Orthorhombic CaAu2SiS4 from first principles

CaAu2SiS4 was derived from SrAu2SiS4 (I222) by replacing Sr by Ca.

How was it computed?
Structure relaxed by HSE06 in the program VASP. Also run on that structure: TASK (GPAW). Relaxed separately: r2SCAN (VASP) and the machine-learned potential PET-MAD-S 1.6.

Computing times, on virtual CPUs of a shared Intel Xeon server
Method | k-points | One run
HSE06 (VASP) | 3×3×3 | not given
r2SCAN (VASP) | 5×5×5 | not given
TASK (GPAW) | 5×5×5 | 6.8 min on 2 CPUs
DD-r2SCANH (VASP) | 3×3×3 | not given
PET-MAD-S 1.6 | n/a | under 1 s on 1 CPU
One run is the wall time to compute the 8-atom cell from scratch, at fixed geometry with those k-points, plus any analysis of its bands, orbitals and charges, which differs between methods. One run of DD-r2SCANH (VASP) leaves out the run for its permittivity. Semilocal runs correct the energies, forces and stresses of HSE06 (VASP) for a coarse k-mesh, and a single run's time leaves them out.

A machine-learned potential finds that this structure, once disturbed, distorts and gains at least 13 meV per atom. The formation energy's elemental references include the S8 molecule. TASK is a meta-GGA for band gaps, whose exchange depends strongly on the kinetic energy density, with LDA correlation. The HSE06 k-mesh is coarse, which can put its gap about 0.05 eV off.

Where are the atoms?
data_CaAu2SiS4
_symmetry_space_group_name_H-M 'I222'
_symmetry_Int_Tables_number 23
_cell_length_a 6.208
_cell_length_b 6.923
_cell_length_c 9.167
_cell_angle_alpha 90
_cell_angle_beta 90
_cell_angle_gamma 90
loop_
_atom_site_label
_atom_site_fract_x
_atom_site_fract_y
_atom_site_fract_z
Si1 0 0.5 0
S1 0.3116 0.1846 0.3613
Ca1 0 0 0
Au1 0 0.2144 0.5

Ca has 4 S at 2.78 Å; Si has 4 S at 2.15 Å.

What is known of its stability?
At 0 K, PET-MAD-S 1.6 finds almost no stiffness against one strain.

What does the calculation predict?
Property | HSE06 | r2SCAN | PET-MAD-S 1.6 | TASK
Band gap (eV) | 2.33 | 1.53 | n/a | 2.70
Formation energy (eV/atom) | −0.852 | −0.898 | −0.906 | n/a
Volume per atom (Å³) | 24.62 | 23.43 | 23.49 | n/a
Harmonic-mean electron mass (m_e) | n/a | 0.293 | n/a | 0.345
Harmonic-mean hole mass (m_e) | n/a | 0.53 | n/a | 0.67

In HSE06 the gap is indirect.